Crystal record: Y2AgMg (Fm-3m)

Y2AgMg was derived from Y2AuZn (Fm-3m) by replacing Zn by Mg, then replacing Au by Ag.

Method
VASP relaxed the cell in r2SCAN, with PBE PAW potentials (Mg, Y_sv, Ag), a 450 eV cutoff, Gaussian smearing of 0.1 eV. A copy was also relaxed with PBEsol (VASP) and the machine-learned potential PET-OMat-S.

Computing times, on virtual CPUs of a shared AMD EPYC server
Method | k-points | One run
r2SCAN (VASP) | 9×9×9 | not given
r2SCAN (GPAW) | 9×9×9 | 2.6 min on 4 CPUs
PBEsol (VASP) | 9×9×9 | not given
MS-PBEl (VASP) | 9×9×9 | not given
LAK (VASP) | 9×9×9 | not given
PET-OMat-S | n/a | under 1 s on 1 CPU
One run is the wall time to compute the 4-atom cell from scratch, at fixed geometry with those k-points, plus any analysis of its bands, orbitals and charges, which differs between methods.

The density of states is a broadened average over interpolated bands, and can be 20% or more from the value at the Fermi level itself.

Structure
The crystal is cubic (Fm-3m). Its primitive cell in JSON:
{"lattice_angstrom": [[0.0, 3.0338, 4.2905], [-2.6274, -1.5169, 4.2905], [2.6274, -1.5169, 4.2905]], "species": ["Mg", "Y", "Y", "Ag"], "fractional": [[0.5, 0.5, 0.5], [0.25, 0.25, 0.25], [0.75, 0.75, 0.75], [0.0, 0.0, 0.0]]}

Properties
Formation energy (eV/atom): r2SCAN gives −0.181, PBEsol gives −0.164, PET-OMat-S gives −0.183
Volume per atom (Å³): r2SCAN gives 25.65, PBEsol gives 24.58, PET-OMat-S gives 25.67
Bulk modulus (GPa): PET-OMat-S gives 50
Density of states within 0.4 eV of E_F (states/eV per atom): r2SCAN gives 0.92, PBEsol gives 1.08

It has no band gap in r2SCAN.

Stability
At 0 K, PET-OMat-S finds no imaginary vibration in a supercell of 32 atoms.